Hf3CuC (Cmcm)

The starting structure is a calculated one from the Alexandria database (agm005840045).

How was it computed?
We optimised the atoms and lattice with plane-wave r2SCAN in our DFT code, keeping the symmetry. We then ran the hybrid HSE06 (our DFT code) on the result. For comparison we relaxed it with PBEsol (our DFT code) and the machine-learned potential PET-OMAD-S.

Computing times, on virtual CPUs of a shared AMD EPYC server
Method | k-points | One run
r2SCAN (our DFT code) | 11×11×4 | 98 s on 2 CPUs
r2SCAN (GPAW) | 11×11×4 | not given
PBEsol (our DFT code) | 11×11×4 | 2 min on 1 CPU
r2SCAN+SOC (our DFT code) | 11×11×4 | 1.8 min on 6 CPUs
HSE06 (our DFT code) | 10×10×4 | 64 s on 16 CPUs
HSE12 (our DFT code) | 10×10×4 | 89 s on 16 CPUs
PET-OMAD-S | n/a | under 1 s on 1 CPU
One run is the wall time to compute the 10-atom cell from scratch, at fixed geometry with those k-points, plus any analysis of its bands, orbitals and charges, which differs between methods.

The formation energy's elemental references include diamond-cubic C. HSE06 tends to make a metal's bands too wide and its moments too large, so a GGA is often nearer to measurement. The density of states is a broadened average over interpolated bands, and can be 20% or more from the value at the Fermi level itself.

What does the calculation predict?
Formation energy (eV/atom): r2SCAN gives −0.579, PBEsol gives −0.522, PET-OMAD-S gives −0.506
Volume per atom (Å³): r2SCAN gives 16.40, PBEsol gives 16.03, PET-OMAD-S gives 16.11
Bulk modulus (GPa): PBEsol gives 159, PET-OMAD-S gives 138
Density of states at E_F (states/eV per atom): r2SCAN gives 0.41, HSE06 gives 0.31, PBEsol gives 0.47
Shear modulus (GPa): PBEsol gives 83, PET-OMAD-S gives 65
Debye temperature from elasticity (K): PBEsol gives 337, PET-OMAD-S gives 299
Highest phonon at Γ (cm⁻¹): PBEsol gives 592, PET-OMAD-S gives 583

It has no band gap in r2SCAN, and the states at the Fermi level are mainly Hf d. It has none in HSE06 or HSE12 either.

What is known of its stability?
At 0 K, PBEsol finds no imaginary vibration at the zone centre.

Where are the atoms?
The crystal is orthorhombic, Cmcm (No. 63), with a = 3.317 Å, b = 11.212 Å, c = 8.816 Å. Its sites are C 4a (0, 0, 0); Cu 4c (0, 0.2496, 1/4); Hf 4c (0, 0.0603, 3/4), 8f (0, 0.6294, 0.059).